Crystal record: Na2PdBr3Cl (Amm2)

This crystal was modelled from K2PdCl4 (P4/mmm) by replacing 75% of the Cl by Br in an ordered pattern, then replacing K by Na.

Method
The geometry is from PBEsol (VASP, 450 eV cutoff) under symmetry constraints. Values from the machine-learned potential SevenNet-l3i5 and r2SCAN (VASP) follow a separate relaxation.

Computing times, on virtual CPUs of a shared server
Method | k-points | One run
PBEsol (VASP) | 4×4×6 | 69 s on 1 CPU
r2SCAN (VASP) | 4×4×6 | 3.2 min on 1 CPU
SevenNet-l3i5 | n/a | under 1 s on 1 CPU
One run is the wall time to compute the 7-atom cell from scratch, at fixed geometry with those k-points, plus any analysis of its bands, orbitals and charges, which differs between methods.

A machine-learned potential finds that this structure, once disturbed, distorts and gains at least 22 meV per atom. The formation energy's elemental references include the Br2 molecule.

Properties
Property | Method and value
Band gap (eV) | PBEsol gives 0.75, r2SCAN gives 0.99
Formation energy (eV/atom) | PBEsol gives −1.161, SevenNet-l3i5 gives −1.137, r2SCAN gives −1.323
Volume per atom (Å³) | PBEsol gives 26.44, SevenNet-l3i5 gives 28.32, r2SCAN gives 26.86
Harmonic-mean electron mass (m_e) | PBEsol gives 0.606

In PBEsol the gap is nearly direct; the valence edge is mainly Br p and Pd d; the conduction edge is mainly Pd d and Br p. Local-orbital optB88-vdW in the program CP2K has no result, as its relaxation didn't settle in 14 steps.

Stability
At 0 K, PBEsol finds a vibration that is very soft or unstable.

Structure
data_Na2PdBr3Cl
_symmetry_space_group_name_H-M 'Amm2'
_symmetry_Int_Tables_number 38
_cell_length_a 3.826
_cell_length_b 9.391
_cell_length_c 10.301
_cell_angle_alpha 90
_cell_angle_beta 90
_cell_angle_gamma 90
loop_
_atom_site_label
_atom_site_fract_x
_atom_site_fract_y
_atom_site_fract_z
Br1 0 0.2419 0.4992
Br2 0 0 0.2309
Cl1 0 0 0.7734
Na1 0.5 0.2623 0.2498
Pd1 0 0 0.9977